Crystal record: YbCo2Ga2 (I4/mmm)

YbCo2Ga2 was modelled from YbCo2Si2 (I4/mmm) by replacing Si by Ga.

The geometry is from r2SCAN (our DFT code, 500 eV cutoff) under symmetry constraints. Values from the hybrid HSE06 (our DFT code), PBEsol (our DFT code) and the machine-learned potential MACE-MPA-0 follow a separate relaxation.

Computing times, on virtual CPUs of a shared AMD EPYC server
Method | k-points | One run
r2SCAN (our DFT code) | 10×10×10 | 92 s on 1 CPU
PBEsol (our DFT code) | 10×10×10 | 40 s on 1 CPU
r2SCAN-L (VASP) | 10×10×10 | not given
LAK (VASP) | 10×10×10 | not given
HSE06 (our DFT code) | 8×8×8 | 3.5 min on 8 CPUs
MACE-MPA-0 | n/a | under 1 s on 1 CPU
One run is the wall time to compute the 5-atom cell from scratch, at fixed geometry with those k-points, plus any analysis of its bands, orbitals and charges, which differs between methods.

The properties listed below are for a state with no moment on Co. HSE06 tends to make a metal's bands too wide and its moments too large, so a GGA is often nearer to measurement. The density of states is a broadened average over interpolated bands, and can be 20% or more from the value at the Fermi level itself. A review of the runs doubts the density of states from r2SCAN (our DFT code) and PBEsol (our DFT code), as the average over energy may be far from the value at the Fermi level itself, and can even change the other way.

Formation energy (eV/atom): r2SCAN gives −0.260, HSE06 gives −0.031, PBEsol gives −0.337, MACE-MPA-0 gives −0.335
Volume per atom (Å³): r2SCAN gives 15.86, HSE06 gives 16.49, PBEsol gives 15.53, MACE-MPA-0 gives 16.40
Bulk modulus (GPa): r2SCAN gives 104, PBEsol gives 107, MACE-MPA-0 gives 92
Density of states at E_F (states/eV per atom): r2SCAN gives 1.96, HSE06 gives 0.16, PBEsol gives 2.08
Shear modulus (GPa): r2SCAN gives 39, PBEsol gives 31, MACE-MPA-0 gives 33
Debye temperature from elasticity (K): r2SCAN gives 276, PBEsol gives 246, MACE-MPA-0 gives 254

It has no band gap in r2SCAN, and the states at the Fermi level are mainly Yb f. It has none in HSE06 either.

At 0 K, PBEsol finds no imaginary vibration at the zone centre.

data_YbCo2Ga2
_symmetry_space_group_name_H-M 'I4/mmm'
_symmetry_Int_Tables_number 139
_cell_length_a 4.018
_cell_length_b 4.018
_cell_length_c 9.825
_cell_angle_alpha 90
_cell_angle_beta 90
_cell_angle_gamma 90
loop_
_atom_site_label
_atom_site_fract_x
_atom_site_fract_y
_atom_site_fract_z
Ga1 0 0 0.3675
Co1 0 0.5 0.25
Yb1 0 0 0